Relaxed structures: Sc2Ge3S3Te3

In Sc2Ge3S3Te3, one Sc atom in 6 (3-fold site) was replaced by Mg, Mn or Pb. All runs used one cell of 33 atoms, in which the atoms and the lattice relaxed.

Sc2Ge3S3Te3 (R3m), relaxed in rVV10:
{"group": "R3m", "cell": {"a": 3.952, "c": 63.362}, "sites": [["Ge", "3a", 0, 0, 0.2666], ["Ge", "3a", 0, 0, 0.3559], ["Ge", "3a", 0, 0, 0.5443], ["S", "3a", 0, 0, 0.0039], ["S", "3a", 0, 0, 0.7304], ["S", "3a", 0, 0, 0.8965], ["Sc", "3a", 0, 0, 0.0817], ["Sc", "3a", 0, 0, 0.8103], ["Te", "3a", 0, 0, 0.1706], ["Te", "3a", 0, 0, 0.4464], ["Te", "3a", 0, 0, 0.6244]]}

Mg substituting for Sc (3-fold site) in Sc2Ge3S3Te3 (R3m), 1 in 6, relaxed in rVV10:
33
Lattice="-5.9475 -3.434 0.0001 -5.9474 3.4337 0.0001 1.983 -1.1449 -21.0136" pbc="T T T"
Te -3.967 -2.288 -18.361
Te -5.95 1.146 -18.361
Te -1.984 1.145 -18.361
Ge -7.932 0.001 -16.821
Ge -3.967 0.001 -16.821
Ge -0.002 0.001 -16.821
S -5.947 -1.143 -14.511
S -1.985 -1.143 -14.512
S -3.966 2.288 -14.511
Ge -3.966 -2.286 -13.311
Ge -5.946 1.144 -13.311
Ge -1.986 1.144 -13.311
Te -7.93 0 -10.786
Te -3.965 0 -10.784
Te 0 0 -10.786
Sc -9.912 -1.138 -9.065
Sc -5.953 -1.148 -9.065
Sc -1.977 -1.148 -9.065
Te -3.964 -2.275 -7.178
Te -5.934 1.137 -7.178
Te -1.995 1.137 -7.178
Sc -7.929 -0.001 -5.165
Sc 0.001 -0.001 -5.165
Mg -3.964 -0.001 -4.66
S -6.028 -1.193 -4.008
S -1.899 -1.193 -4.008
S -9.911 -1.051 -4.008
Ge -7.924 -2.289 -1.428
Ge -3.962 -2.294 -1.428
Ge -5.948 1.145 -1.427
S -7.928 -0.002 -0.256
S 0.002 -0.001 -0.257
S -3.962 -0.002 -0.244

Mg substituting for Sc (3-fold site) in Sc2Ge3S3Te3 (R3m), 1 in 6, relaxed in r2SCAN+rVV10:
33
Lattice="-5.8439 -3.374 0.0001 -5.8439 3.374 0.0003 1.9489 -1.1252 -20.8617" pbc="T T T"
Te -3.896 -2.249 -18.128
Te -5.844 1.124 -18.128
Te -1.948 1.125 -18.128
Ge -7.792 0 -16.623
Ge -3.896 0 -16.623
Ge 0 0 -16.624
S -5.842 -1.124 -14.364
S -1.949 -1.124 -14.365
S -3.895 2.247 -14.364
Ge -3.895 -2.247 -13.183
Ge -5.841 1.123 -13.182
Ge -1.95 1.123 -13.183
Te -7.792 0 -10.763
Te -3.896 0 -10.761
Te 0 0 -10.763
Sc -9.74 -1.118 -9.041
Sc -5.849 -1.128 -9.041
Sc -1.942 -1.128 -9.041
Te -3.896 -2.232 -7.17
Te -5.828 1.115 -7.17
Te -1.963 1.115 -7.17
Sc -7.791 0 -5.166
Sc 0 0 -5.166
Mg -3.895 0 -4.752
S -5.921 -1.17 -4.008
S -1.87 -1.17 -4.008
S -9.739 -1.035 -4.008
Ge -3.895 -2.242 -1.422
Ge -5.836 1.12 -1.421
Ge -1.954 1.12 -1.422
S -7.791 -0.001 -0.273
S 0.001 0 -0.273
S -3.895 -0.001 -0.232

Mn substituting for Sc (3-fold site) in Sc2Ge3S3Te3 (R3m), 1 in 6, spin-polarized, relaxed in rVV10:
33
Lattice="-5.9345 -3.4262 0.0004 -5.9345 3.4263 0.0008 1.9807 -1.1435 -21.0071" pbc="T T T"
Te -3.956 -2.284 -18.364
Te -5.935 1.142 -18.364
Te -1.979 1.142 -18.364
Ge -7.913 0 -16.82
Ge -3.957 0 -16.821
Ge 0 0 -16.821
S -5.934 -1.141 -14.507
S -1.979 -1.141 -14.508
S -3.957 2.283 -14.507
Ge -3.956 -2.282 -13.303
Ge -5.933 1.141 -13.302
Ge -1.98 1.141 -13.303
Te -7.912 0 -10.771
Te -3.956 0 -10.769
Te 0.001 0 -10.772
Sc -9.89 -1.135 -9.047
Sc -5.94 -1.146 -9.047
Sc -1.971 -1.146 -9.048
Te -3.955 -2.263 -7.153
Te -5.914 1.13 -7.152
Te -1.996 1.13 -7.153
Sc -7.91 -0.001 -5.145
Sc 0.002 -0.001 -5.146
Mn -3.954 -0.002 -4.696
S -5.968 -1.164 -4.012
S -1.939 -1.165 -4.012
S -9.888 -1.101 -4.011
Ge -7.907 -2.284 -1.444
Ge -3.954 -2.289 -1.444
Ge -5.935 1.142 -1.444
S -7.91 -0.001 -0.265
S -3.954 -0.001 -0.26
S 0.002 -0.001 -0.266

Mn substituting for Sc (3-fold site) in Sc2Ge3S3Te3 (R3m), 1 in 6, spin-polarized, relaxed in r2SCAN+rVV10:
33
Lattice="-5.8334 -3.3679 0.0002 -5.8334 3.3679 0.0004 1.9457 -1.1233 -20.8627" pbc="T T T"
Te -3.888 -2.245 -18.134
Te -5.833 1.122 -18.134
Te -1.944 1.122 -18.134
Ge -7.777 0 -16.626
Ge -3.888 0 -16.626
Ge 0.001 0 -16.627
S -5.832 -1.122 -14.364
S -1.946 -1.122 -14.365
S -3.889 2.243 -14.364
Ge -3.889 -2.243 -13.179
Ge -5.831 1.121 -13.178
Ge -1.946 1.121 -13.179
Te -7.778 0 -10.758
Te -3.889 0 -10.755
Te 0 0 -10.759
Sc -9.722 -1.115 -9.032
Sc -5.84 -1.127 -9.033
Sc -1.938 -1.127 -9.033
Te -3.889 -2.222 -7.156
Te -5.813 1.111 -7.156
Te -1.964 1.111 -7.156
Sc -7.777 0 -5.158
Sc 0.001 0 -5.159
Mn -3.888 0 -4.781
S -9.722 -1.07 -4.014
S -5.879 -1.149 -4.014
S -1.898 -1.15 -4.014
Ge -3.888 -2.24 -1.431
Ge -5.828 1.12 -1.431
Ge -1.948 1.12 -1.431
S -7.777 0 -0.274
S 0.001 0 -0.274
S -3.888 0 -0.247

Pb substituting for Sc (3-fold site) in Sc2Ge3S3Te3 (R3m), 1 in 6, relaxed in rVV10:
33
Lattice="-6.0064 -3.4679 0.0003 -6.0062 3.4677 0.0006 2.0041 -1.1571 -20.9233" pbc="T T T"
Te -4.005 -2.311 -18.276
Te -6.007 1.156 -18.275
Te -2.003 1.157 -18.276
Ge -8.009 0.001 -16.751
Ge -4.005 0 -16.751
Ge -0.001 0 -16.752
S -6.005 -1.155 -14.464
S -2.004 -1.155 -14.467
S -4.004 2.31 -14.464
Ge -4.004 -2.311 -13.284
Ge -6.006 1.156 -13.284
Ge -2.003 1.156 -13.284
Te -8.008 -0.001 -10.763
Te -4.004 0 -10.775
Te 0.001 0 -10.763
Sc -6 -1.154 -9.064
Sc -2.006 -1.154 -9.065
Sc -4.003 2.305 -9.064
Te -8 -2.309 -7.195
Te -4.003 -2.321 -7.195
Te -6.012 1.159 -7.195
Sc -8.007 -0.001 -5.137
Sc 0.002 -0.001 -5.137
Pb -4.002 -0.001 -4.742
S -6.346 -1.355 -3.859
S -1.658 -1.354 -3.86
S -10.008 -0.763 -3.859
Ge -4.002 -2.298 -1.386
Ge -5.991 1.147 -1.386
Ge -2.013 1.147 -1.386
S -8.006 -0.002 -0.259
S 0.002 -0.001 -0.259
S -4.002 -0.001 -0.164

Pb substituting for Sc (3-fold site) in Sc2Ge3S3Te3 (R3m), 1 in 6, relaxed in r2SCAN+rVV10:
33
Lattice="-5.8964 -3.4043 0 -5.8964 3.4043 0.0001 1.9661 -1.1351 -20.7139" pbc="T T T"
Te -7.86 -2.268 -18.007
Te -3.931 -2.272 -18.007
Te -5.897 1.135 -18.007
Ge -7.861 0 -16.514
Ge -3.93 -0.001 -16.519
Ge 0 -0.001 -16.514
S -5.894 -1.134 -14.284
S -1.967 -1.134 -14.288
S -3.93 2.267 -14.284
Ge -3.93 -2.268 -13.12
Ge -5.894 1.134 -13.12
Ge -1.967 1.133 -13.12
Te -7.862 0 -10.707
Te -3.931 0 -10.715
Te 0 0 -10.707
Sc -5.895 -1.134 -9.003
Sc -1.966 -1.134 -9.003
Sc -3.931 2.268 -9.003
Te -3.931 -2.263 -7.15
Te -5.891 1.132 -7.15
Te -1.971 1.131 -7.15
Sc -7.862 0 -5.134
Sc 0 0 -5.134
Pb -3.931 0 -4.668
S -6.241 -1.334 -3.833
S -1.62 -1.334 -3.833
S -9.827 -0.736 -3.833
Ge -3.931 -2.229 -1.411
Ge -5.862 1.115 -1.411
Ge -2 1.115 -1.411
S -7.862 0 -0.328
S 0 0 -0.328
S -3.931 0 -0.148
